Crystal record: InGa4PBi4 (R3m)

InGa4PBi4 was built from InGa4PSb4 (R3m; itself made from GaSb by substitution) by replacing Sb by Bi.

How was it computed?
The geometry is from r2SCAN (500 eV cutoff) under symmetry constraints. Values from PBEsol, the machine-learned potential PET-OMat-S and the hybrid HSEsol follow a separate relaxation.

Computing times, on virtual CPUs of a shared AMD EPYC server
Method | k-points | One run
r2SCAN | 9×9×9 | 2.4 min on 2 CPUs
PBEsol | 9×9×9 | 3 min on 1 CPU
r2SCAN+SOC | 9×9×9 | 2.5 min on 6 CPUs
HSE06 | 9×9×9 | 1.9 min on 16 CPUs
HSEsol | 9×9×9 | 1.8 min on 16 CPUs
PET-OMat-S | n/a | under 1 s on 1 CPU
One run is the wall time to compute the 10-atom cell from scratch, at fixed geometry with those k-points, plus any analysis of its bands, orbitals and charges, which differs between methods.

The formation energy's elemental references include orthorhombic P. HSEsol tends to make a metal's bands too wide and its moments too large, so a GGA is often nearer to measurement. HSEsol is HSE06's screened hybrid on PBEsol in place of PBE. The density of states is a broadened average over interpolated bands, and can be 20% or more from the value at the Fermi level itself.

Where are the atoms?
Trigonal, R3m (No. 160, hexagonal axes), with a = 4.422 Å, c = 54.640 Å
P 3a (0, 0, 0.9468)
Ga 3a (0, 0, 0.3997), 3a (0, 0, 0.8009), 3a (0, 0, 0.2020), 3a (0, 0, 0.6030)
In 3a (0, 0, 0.9934)
Bi 3a (0, 0, 0.3498), 3a (0, 0, 0.7505), 3a (0, 0, 0.1516), 3a (0, 0, 0.5524)

What does the calculation predict?
Property | r2SCAN | PBEsol | PET-OMat-S | HSEsol
Formation energy (eV/atom) | −0.020 | 0.063 | 0.050 | n/a
Volume per atom (Å³) | 30.84 | 30.46 | 32.42 | 29.80
Bulk modulus (GPa) | n/a | n/a | 36 | n/a
Density of states at E_F (states/eV per atom) | 0.11 | 0.14 | n/a | 0.08
Highest phonon at Γ (cm⁻¹) | 301 | 292 | 284 | n/a

It has no band gap in r2SCAN. It has none in HSE06 or HSEsol either.

What is known of its stability?
At 0 K, r2SCAN finds no imaginary vibration at the zone centre, though PET-OMat-S finds a vibration that is very soft or unstable.